Trigonal CsBaGaCl6 from first principles

CsBaGaCl6 was modelled from CsPbInCl6 (P312) by replacing In by Ga, then replacing Pb by Ba.

Method
We optimised the atoms and lattice with plane-wave r2SCAN in our DFT code, keeping the symmetry. We then ran the hybrid HSE06 (VASP) on the result. For comparison we relaxed it with PBEsol (our DFT code).

Computing times, on virtual CPUs of a shared AMD EPYC server
Method | k-points | One run
r2SCAN (our DFT code) | 4×4×4 | 52 s on 1 CPU
PBEsol (our DFT code) | 4×4×4 | 42 s on 1 CPU
r2SCAN+SOC (our DFT code) | 4×4×4 | 66 s on 2 CPUs
MS-B86bl (VASP) | 4×4×4 | not given
HSE06 (VASP) | 3×3×2 | not given
N12-SX (VASP) | 3×3×2 | not given
HSE06+BSE (VASP) | 4×4×3 | not given
One run is the wall time to compute the 9-atom cell from scratch, at fixed geometry with those k-points, plus any analysis of its bands, orbitals and charges, which differs between methods. The time of a method with +BSE in its name includes its semilocal bands and screening, but not the run whose gap it borrows.

A machine-learned potential finds that this structure, once disturbed, distorts and gains at least 20 meV per atom.

Structure
The crystal is trigonal (P312). Its primitive cell in extended XYZ format, in Å:
9
Lattice="3.6564 6.3331 0 3.6564 -6.3331 0 0 0 -7.2106" pbc="T T T"
Cl 1.722 2.119 -5.008
Cl 4.631 3.783 -5.008
Cl 4.617 0.431 -5.008
Cl 5.591 2.119 -2.202
Cl 2.682 3.783 -2.202
Cl 2.696 0.431 -2.202
Ga 3.656 2.111 -3.605
Cs 0 0 0
Ba 3.656 -2.111 -3.605

Cs has 6 Cl at 3.51 Å; Ba has 6 Cl at 3.06 Å; Ga has 6 Cl at 2.39 Å.

Properties
Band gap (eV): r2SCAN gives 4.13, HSE06 gives 5.00, PBEsol gives 3.58
Formation energy (eV/atom): r2SCAN gives −2.023, PBEsol gives −1.820
Volume per atom (Å³): r2SCAN gives 37.11, PBEsol gives 35.95
Bulk modulus (GPa): PBEsol gives 13
Harmonic-mean electron mass (m_e): r2SCAN gives 0.875, PBEsol gives 0.826
Long-wavelength refractive index: r2SCAN gives 1.56, PBEsol gives 1.61

In r2SCAN the valence edge is mainly Cl p. MS-B86bl in the program VASP disagrees on the harmonic-mean electron mass, giving 1.171 m_e. Excitons were added by the Bethe-Salpeter equation (HSE06+BSE, in VASP), on PBEsol bands moved rigidly to the gap of HSE06. In tests, such excitons' binding energies lay up to 35% above those of published calculations. The ions are held still. In a polar crystal their screening weakens the real binding, at times severalfold if it is well under 1 eV. The equation's k-mesh and limited bands can put its refractive index 5% off, or 10% near the absorption edge. HSE06's gap is often 1 to 3 eV too narrow in a wide-gap crystal, and about 1 eV in a thin film, which puts the excitons too low by as much, and an index up to 15% too high. In HSE06+BSE, the lowest direct exciton's binding energy is 1.88 eV, the lowest bright exciton's energy is 3.60 eV and the mean refractive index at 589 nm is 1.76. The binding energy counts from the smallest direct gap, and that exciton is dark or weak.

Stability
At 0 K, r2SCAN finds it unstable, with imaginary vibration at the zone centre (down to 30i cm⁻¹).